Computed properties of Ta2NbCN2 (P3m1)

The starting structure is that of TaN (P-6m2), with 1/3 of the N replaced by C and 1/3 of the Ta replaced by Nb in one ordered arrangement.

Method
The geometry is from PBEsol (420 eV cutoff) under symmetry constraints. Values from the machine-learned potential PET-OMat-S follow a separate relaxation.

Computing times, on virtual CPUs of a shared Intel Xeon (Granite Rapids) server
Method | k-points | One run
PBEsol | 16×16×5 | 82 s on 1 CPU
r2SCAN | 16×16×5 | 40 s on 1 CPU
PET-OMat-S | n/a | under 1 s on 1 CPU
One run is the wall time to compute the 6-atom cell from scratch, at fixed geometry with those k-points, plus any analysis of its bands, orbitals and charges, which differs between methods.

The formation energy's elemental references include diamond-cubic C. The plasma energy is the unscreened one, from the bands' slopes on the Fermi surface, which was sampled on a fine grid of its own, and not on the k-mesh. It is not the plasmon's energy, which is shifted by transitions between bands. Among metals that have been measured, Drude fits to optical data mostly come within 10% of such values for simple and noble metals. They are up to about 40% lower for transition metals and their compounds, and lower still for strongly correlated ones. The mean over directions is a root mean square, and can be far from the value in any one direction: here the values in the basal plane and along c differ by a factor of up to 3.2. Spin-orbit coupling can matter with Ta: in tests on metals with 5d elements, it lowered the plasma energy by 5% typically and 17% at most. The resistivity is only the part that phonons cause in a perfect, ordered crystal, by the Boltzmann equation with harmonic phonons and no thermal expansion. In tests, half of 39 compounds measured 1.2 to 2 times PBEsol's, in part from their defects. A third measured more, carbides often several times as much, and a few somewhat less. Spin-orbit coupling is left out, and can matter with Ta: in tests with Ta, W, Re, Ir and Pt, leaving it out put the resistivity 4 to 36% low. The mean over directions is the inverse of the mean conductivity, and is near a polycrystal's value.

Structure
The crystal is trigonal (P3m1). Its primitive cell in JSON:
{"lattice_angstrom": [[2.9592, 0.0, 0.0], [-1.4796, 2.5628, 0.0], [0.0, 0.0, 8.5703]], "species": ["C", "N", "N", "Nb", "Ta", "Ta"], "fractional": [[0.0, 0.0, 0.3327], [0.0, 0.0, 0.9966], [0.0, 0.0, 0.6712], [0.3333, 0.6667, 0.4984], [0.3333, 0.6667, 0.1685], [0.3333, 0.6667, 0.8328]]}

Properties
Formation energy (eV/atom): PBEsol gives −1.001, PET-OMat-S gives −0.920
Volume per atom (Å³): PBEsol gives 10.83, PET-OMat-S gives 11.19
Resistivity from phonons at 300 K (mean over directions), in μΩ cm: PBEsol gives 18.9
Drude plasma energy (mean over directions), in eV: PBEsol gives 3.95

It has no band gap in PBEsol, and the states at the Fermi level are mainly Ta d and Nb d.

Stability
At 0 K, PBEsol finds no imaginary vibration in a supercell of 108 atoms.